Relaxed structures: HfZrCo2Zn

In HfZrCo2Zn, a fraction x of the Zn atoms was replaced by Cd. Every composition used one cell of 10 atoms with 2 of these sites, and the atoms and the lattice relaxed.

HfZrCo2Zn (C2), relaxed in r2SCAN (our DFT code):
{"group": "C2", "cell": {"a": 6.568, "b": 7.366, "c": 4.039, "beta": 127.93}, "sites": [["Co", "4c", 0.2232, 0.2048, 0.7232], ["Hf", "2a", 0, 0, 0], ["Zn", "2b", 0, 0.7073, 0.5], ["Zr", "2a", 0, 0.4142, 0]]}

HfZrCo2Zn (C2), relaxed in PBEsol (our DFT code):
{"group": "C2", "cell": {"a": 6.518, "b": 7.332, "c": 4.007, "beta": 127.9}, "sites": [["Co", "4c", 0.2244, 0.205, 0.7246], ["Hf", "2a", 0, 0.0009, 0], ["Zn", "2b", 0, 0.7071, 0.5], ["Zr", "2a", 0, 0.4132, 0]]}

HfZrCo2Zn (C2), relaxed in BEEF-vdW (VASP):
{"group": "C2", "cell": {"a": 6.637, "b": 7.418, "c": 4.07, "beta": 127.77}, "sites": [["Co", "4c", 0.2232, 0.2051, 0.7235], ["Hf", "2a", 0, 0.0002, 0], ["Zn", "2b", 0, 0.7072, 0.5], ["Zr", "2a", 0, 0.4135, 0]]}

HfZrCo2Zn (C2), relaxed in HSE06 (our DFT code):
{"group": "C2", "cell": {"a": 6.623, "b": 7.236, "c": 4.067, "beta": 127.88}, "sites": [["Co", "4c", 0.2289, 0.2033, 0.7293], ["Hf", "2a", 0, 0.0014, 0], ["Zn", "2b", 0, 0.7078, 0.5], ["Zr", "2a", 0, 0.4154, 0]]}

HfZrCo2Zn (C2), relaxed in HISS+SOC (our DFT code):
{"group": "C2", "cell": {"a": 6.619, "b": 7.178, "c": 4.052, "beta": 127.72}, "sites": [["Co", "4c", 0.2308, 0.797, 0.7305], ["Hf", "2a", 0, 0.9985, 0], ["Zn", "2b", 0, 0.2918, 0.5], ["Zr", "2a", 0, 0.5845, 0]]}

Hf2Zr2Co4ZnCd (C2), relaxed in PBEsol (our DFT code):
{"group": "C2", "cell": {"a": 6.627, "b": 7.305, "c": 6.659, "beta": 103.23}, "sites": [["Cd", "2a", 0, 0.9576, 0], ["Co", "4c", 0.0965, 0.455, 0.8811], ["Co", "4c", 0.1194, 0.9548, 0.3998], ["Hf", "4c", 0.2487, 0.7498, 0.7424], ["Zn", "2b", 0, 0.4569, 0.5], ["Zr", "4c", 0.2493, 0.1643, 0.743]]}

Hf2Zr2Co4ZnCd (C2), relaxed in BEEF-vdW (VASP):
{"group": "C2", "cell": {"a": 6.751, "b": 7.38, "c": 6.798, "beta": 103.32}, "sites": [["Cd", "2a", 0, 0.9579, 0], ["Co", "4c", 0.0947, 0.4551, 0.8808], ["Co", "4c", 0.1192, 0.9551, 0.4006], ["Hf", "4c", 0.2479, 0.7491, 0.741], ["Zn", "2b", 0, 0.4567, 0.5], ["Zr", "4c", 0.2488, 0.1646, 0.7422]]}

Hf2Zr2Co4ZnCd (C2), relaxed in HSE06 (our DFT code):
{"group": "C2", "cell": {"a": 6.64, "b": 7.257, "c": 6.819, "beta": 102.23}, "sites": [["Cd", "2a", 0, 0.9596, 0], ["Co", "4c", 0.0847, 0.4545, 0.8814], ["Co", "4c", 0.1199, 0.9519, 0.3938], ["Hf", "4c", 0.2415, 0.7482, 0.7348], ["Zn", "2b", 0, 0.4565, 0.5], ["Zr", "4c", 0.2444, 0.1686, 0.7377]]}

Hf2Zr2Co4ZnCd (C2), relaxed in HISS+SOC (our DFT code):
{"group": "C2", "cell": {"a": 6.657, "b": 7.219, "c": 6.795, "beta": 101.98}, "sites": [["Cd", "2a", 0, 0.9599, 0], ["Co", "4c", 0.0859, 0.4551, 0.8853], ["Co", "4c", 0.121, 0.9514, 0.3932], ["Hf", "4c", 0.2372, 0.748, 0.7323], ["Zn", "2b", 0, 0.4561, 0.5], ["Zr", "4c", 0.2413, 0.1686, 0.737]]}

HfZrCo2Cd (C2), relaxed in r2SCAN (our DFT code):
{"group": "C2", "cell": {"a": 6.812, "b": 7.332, "c": 4.248, "beta": 128.54}, "sites": [["Cd", "2b", 0, 0.292, 0.5], ["Co", "4c", 0.2088, 0.7959, 0.709], ["Hf", "2a", 0, 0.002, 0], ["Zr", "2a", 0, 0.5831, 0]]}

HfZrCo2Cd (started in C2), relaxed in PBEsol (our DFT code):
{"group": "Imm2", "cell": {"a": 4.215, "b": 5.295, "c": 7.27}, "sites": [["Cd", "2b", 0, 0.5, 0.7923], ["Co", "4d", 0, 0.2887, 0.2955], ["Hf", "2a", 0, 0, 0.0006], ["Zr", "2a", 0, 0, 0.5848]]}

HfZrCo2Cd (C2), relaxed in BEEF-vdW (VASP):
{"group": "C2", "cell": {"a": 6.911, "b": 7.336, "c": 4.302, "beta": 128.49}, "sites": [["Cd", "2b", 0, 0.2923, 0.5], ["Co", "4c", 0.2102, 0.7954, 0.7101], ["Hf", "2a", 0, 0.0012, 0], ["Zr", "2a", 0, 0.5846, 0]]}

HfZrCo2Cd (C2), relaxed in HSE06 (our DFT code):
{"group": "C2", "cell": {"a": 6.849, "b": 7.212, "c": 4.272, "beta": 128.54}, "sites": [["Cd", "2b", 0, 0.2894, 0.5], ["Co", "4c", 0.216, 0.8, 0.7162], ["Hf", "2a", 0, 0.9991, 0], ["Zr", "2a", 0, 0.5803, 0]]}

HfZrCo2Cd (C2), relaxed in HISS+SOC (our DFT code):
{"group": "C2", "cell": {"a": 6.889, "b": 7.263, "c": 4.251, "beta": 128.09}, "sites": [["Cd", "2b", 0, 0.7091, 0.5], ["Co", "4c", 0.193, 0.2034, 0.6933], ["Hf", "2a", 0, 0.9933, 0], ["Zr", "2a", 0, 0.422, 0]]}
